Relaxed structures: TaIr3Al2

In TaIr3Al2, one Al atom in 8 was replaced by Ni, Ga or In. All runs used one cell of 24 atoms, in which the atoms and the lattice relaxed.

Ni substituting for Al in TaIr3Al2 (P4/mmm), 1 in 8, spin-polarized, relaxed in r2SCAN:
{"group": "I4mm", "cell": {"a": 5.816, "c": 20.061}, "sites": [["Al", "2a", 0, 0, 0.3276], ["Al", "2a", 0, 0, 0.6717], ["Al", "2a", 0, 0, 0.8274], ["Al", "4b", 0, 0.5, 0.1721], ["Al", "4b", 0, 0.5, 0.3278], ["Ir", "8c", 0.2483, 0.2483, 0.0951], ["Ir", "8c", 0.2493, 0.2493, 0.2501], ["Ir", "8c", 0.2499, 0.2499, 0.405], ["Ni", "2a", 0, 0, 0.1728], ["Ta", "2a", 0, 0, 0.5004], ["Ta", "2a", 0, 0, 0.9992], ["Ta", "4b", 0, 0.5, 0.0001]]}

Ni substituting for Al in TaIr3Al2 (P4/mmm), 1 in 8, spin-polarized, relaxed in PBEsol:
{"group": "I4mm", "cell": {"a": 5.789, "c": 20.079}, "sites": [["Al", "2a", 0, 0, 0.3278], ["Al", "2a", 0, 0, 0.6712], ["Al", "2a", 0, 0, 0.8274], ["Al", "4b", 0, 0.5, 0.172], ["Al", "4b", 0, 0.5, 0.328], ["Ir", "8c", 0.2469, 0.2469, 0.0944], ["Ir", "8c", 0.2488, 0.2488, 0.25], ["Ir", "8c", 0.2498, 0.2498, 0.4057], ["Ni", "2a", 0, 0, 0.1729], ["Ta", "2a", 0, 0, 0.5009], ["Ta", "2a", 0, 0, 0.9988], ["Ta", "4b", 0, 0.5, 0.0002]]}

Ga substituting for Al in TaIr3Al2 (P4/mmm), 1 in 8, relaxed in r2SCAN:
{"group": "I4mm", "cell": {"a": 5.835, "c": 20.052}, "sites": [["Al", "2a", 0, 0, 0.3284], ["Al", "2a", 0, 0, 0.6722], ["Al", "2a", 0, 0, 0.8277], ["Al", "4b", 0, 0.5, 0.1722], ["Al", "4b", 0, 0.5, 0.328], ["Ga", "2a", 0, 0, 0.1719], ["Ir", "8c", 0.2496, 0.2496, 0.595], ["Ir", "8c", 0.2498, 0.2498, 0.7503], ["Ir", "8c", 0.2499, 0.2499, 0.9047], ["Ta", "2a", 0, 0, 0.5003], ["Ta", "2a", 0, 0, 0.9993], ["Ta", "4b", 0, 0.5, 0.4999]]}

Ga substituting for Al in TaIr3Al2 (P4/mmm), 1 in 8, relaxed in PBEsol:
{"group": "I4mm", "cell": {"a": 5.815, "c": 20.036}, "sites": [["Al", "2a", 0, 0, 0.3285], ["Al", "2a", 0, 0, 0.6721], ["Al", "2a", 0, 0, 0.8278], ["Al", "4b", 0, 0.5, 0.172], ["Al", "4b", 0, 0.5, 0.3281], ["Ga", "2a", 0, 0, 0.1718], ["Ir", "8c", 0.2497, 0.2497, 0.5944], ["Ir", "8c", 0.2498, 0.2498, 0.7503], ["Ir", "8c", 0.2499, 0.2499, 0.9053], ["Ta", "2a", 0, 0, 0.5003], ["Ta", "2a", 0, 0, 0.9993], ["Ta", "4b", 0, 0.5, 0.4999]]}

In substituting for Al in TaIr3Al2 (P4/mmm), 1 in 8, relaxed in r2SCAN:
{"group": "I4mm", "cell": {"a": 5.862, "c": 20.25}, "sites": [["Al", "2a", 0, 0, 0.3286], ["Al", "2a", 0, 0, 0.6728], ["Al", "2a", 0, 0, 0.8298], ["Al", "4b", 0, 0.5, 0.1721], ["Al", "4b", 0, 0.5, 0.329], ["In", "2a", 0, 0, 0.1716], ["Ir", "8c", 0.2442, 0.2442, 0.5919], ["Ir", "8c", 0.2457, 0.2457, 0.7531], ["Ir", "8c", 0.25, 0.25, 0.9051], ["Ta", "2a", 0, 0, 0.4982], ["Ta", "2a", 0, 0, 0.9992], ["Ta", "4b", 0, 0.5, 0.4987]]}

In substituting for Al in TaIr3Al2 (P4/mmm), 1 in 8, relaxed in PBEsol:
{"group": "I4mm", "cell": {"a": 5.84, "c": 20.244}, "sites": [["Al", "2a", 0, 0, 0.3287], ["Al", "2a", 0, 0, 0.6727], ["Al", "2a", 0, 0, 0.8299], ["Al", "4b", 0, 0.5, 0.1721], ["Al", "4b", 0, 0.5, 0.3291], ["In", "2a", 0, 0, 0.1714], ["Ir", "8c", 0.2443, 0.2443, 0.5913], ["Ir", "8c", 0.2458, 0.2458, 0.7531], ["Ir", "8c", 0.2499, 0.2499, 0.9057], ["Ta", "2a", 0, 0, 0.4981], ["Ta", "2a", 0, 0, 0.9992], ["Ta", "4b", 0, 0.5, 0.4987]]}
